Relaxed structures: SrZn2P2

In SrZn2P2, every Sr atom was replaced by Ca or Ba. Each began in the structure of SrZn2P2, and the atoms and the lattice relaxed within its symmetry.

SrZn2P2 (P-3m1), relaxed in LDA (GPAW):
{"group": "P-3m1", "cell": {"a": 3.998, "c": 6.947}, "sites": [["P", "2d", "1/3", "2/3", 0.2749], ["Sr", "1a", 0, 0, 0], ["Zn", "2d", "1/3", "2/3", 0.6303]]}

SrZn2P2 (P-3m1), relaxed in rev-vdW-DF2 (CP2K):
{"group": "P-3m1", "cell": {"a": 4.114, "c": 7.074}, "sites": [["P", "2d", "1/3", "2/3", 0.2722], ["Sr", "1a", 0, 0, 0], ["Zn", "2d", "1/3", "2/3", 0.6319]]}

CaZn2P2 (P-3m1), relaxed in rev-vdW-DF2 (CP2K):
{"group": "P-3m1", "cell": {"a": 4.043, "c": 6.796}, "sites": [["Ca", "1a", 0, 0, 0], ["P", "2d", "1/3", "2/3", 0.2592], ["Zn", "2d", "1/3", "2/3", 0.6346]]}

BaZn2P2 (P-3m1), relaxed in LDA (GPAW):
{"group": "P-3m1", "cell": {"a": 4.055, "c": 7.29}, "sites": [["Ba", "1a", 0, 0, 0], ["P", "2d", "1/3", "2/3", 0.288], ["Zn", "2d", "1/3", "2/3", 0.6259]]}

BaZn2P2 (P-3m1), relaxed in rev-vdW-DF2 (CP2K):
{"group": "P-3m1", "cell": {"a": 4.188, "c": 7.418}, "sites": [["Ba", "1a", 0, 0, 0], ["P", "2d", "1/3", "2/3", 0.2864], ["Zn", "2d", "1/3", "2/3", 0.629]]}

BaZn2P2 (P-3m1), held on the lattice of SrZn2P2, relaxed in PBEsol (VASP):
{"group": "P-3m1", "cell": {"a": 4.05, "c": 7.024}, "sites": [["Ba", "1a", 0, 0, 0], ["P", "2d", "1/3", "2/3", 0.2822], ["Zn", "2d", "1/3", "2/3", 0.6283]]}

BaZn2P2 (P-3m1), held on the lattice of SrZn2P2, relaxed in LDA (GPAW):
{"group": "P-3m1", "cell": {"a": 3.999, "c": 6.947}, "sites": [["Ba", "1a", 0, 0, 0], ["P", "2d", "1/3", "2/3", 0.2843], ["Zn", "2d", "1/3", "2/3", 0.6293]]}

BaZn2P2 (P-3m1), held on the lattice of SrZn2P2, relaxed in rev-vdW-DF2 (CP2K):
{"group": "P-3m1", "cell": {"a": 4.114, "c": 7.074}, "sites": [["Ba", "1a", 0, 0, 0], ["P", "2d", "1/3", "2/3", 0.2825], ["Zn", "2d", "1/3", "2/3", 0.629]]}
